Relaxed structures: PbSe2

In PbSe2, every Se atom was replaced by S or Te. Each began in the structure of PbSe2, and the atoms and the lattice relaxed within its symmetry.

PbSe2 (I4/mcm), relaxed in LAK (VASP):
{"group": "I4/mcm", "cell": {"a": 6.599, "c": 7.999}, "sites": [["Pb", "4a", 0, 0, 0.25], ["Se", "8h", 0.1277, 0.3723, 0]]}

PbSe2 (I4/mcm), relaxed in LC-ωPBE (VASP):
{"group": "I4/mcm", "cell": {"a": 6.404, "c": 7.698}, "sites": [["Pb", "4a", 0, 0, 0.25], ["Se", "8h", 0.1287, 0.3713, 0]]}

PbS2 (I4/mcm), relaxed in N12 (VASP):
{"group": "I4/mcm", "cell": {"a": 6.099, "c": 7.482}, "sites": [["Pb", "4a", 0, 0, 0.25], ["S", "8h", 0.1185, 0.3815, 0]]}

PbS2 (I4/mcm), relaxed in LAK (VASP):
{"group": "I4/mcm", "cell": {"a": 6.236, "c": 7.708}, "sites": [["Pb", "4a", 0, 0, 0.25], ["S", "8h", 0.1172, 0.3828, 0]]}

PbS2 (I4/mcm), relaxed in LC-ωPBE (VASP):
{"group": "I4/mcm", "cell": {"a": 6.077, "c": 7.491}, "sites": [["Pb", "4a", 0, 0, 0.25], ["S", "8h", 0.1191, 0.3809, 0]]}

PbTe2 (I4/mcm), relaxed in AM05 (VASP):
{"group": "I4/mcm", "cell": {"a": 6.922, "c": 8.113}, "sites": [["Pb", "4a", 0, 0, 0.25], ["Te", "8h", 0.1427, 0.3573, 0]]}

PbTe2 (I4/mcm), relaxed in N12 (VASP):
{"group": "I4/mcm", "cell": {"a": 6.957, "c": 8.07}, "sites": [["Pb", "4a", 0, 0, 0.25], ["Te", "8h", 0.1405, 0.3595, 0]]}

PbTe2 (I4/mcm), relaxed in LAK (VASP):
{"group": "I4/mcm", "cell": {"a": 7.221, "c": 8.418}, "sites": [["Pb", "4a", 0, 0, 0.25], ["Te", "8h", 0.137, 0.363, 0]]}

PbS2 (I4/mcm), held on the lattice of PbSe2, relaxed in r2SCAN (VASP):
{"group": "I4/mcm", "cell": {"a": 6.477, "c": 7.804}, "sites": [["Pb", "4a", 0, 0, 0.25], ["S", "8h", 0.1142, 0.3858, 0]]}

PbS2 (I4/mcm), held on the lattice of PbSe2, relaxed in PBEsol (Quantum ESPRESSO):
{"group": "I4/mcm", "cell": {"a": 6.376, "c": 7.706}, "sites": [["Pb", "4a", 0, 0, 0.25], ["S", "8h", 0.1165, 0.3835, 0]]}

PbS2 (I4/mcm), held on the lattice of PbSe2, relaxed in N12 (VASP):
{"group": "I4/mcm", "cell": {"a": 6.42, "c": 7.757}, "sites": [["Pb", "4a", 0, 0, 0.25], ["S", "8h", 0.1136, 0.3864, 0]]}

PbS2 (I4/mcm), held on the lattice of PbSe2, relaxed in LAK (VASP):
{"group": "I4/mcm", "cell": {"a": 6.6, "c": 7.997}, "sites": [["Pb", "4a", 0, 0, 0.25], ["S", "8h", 0.1119, 0.3881, 0]]}
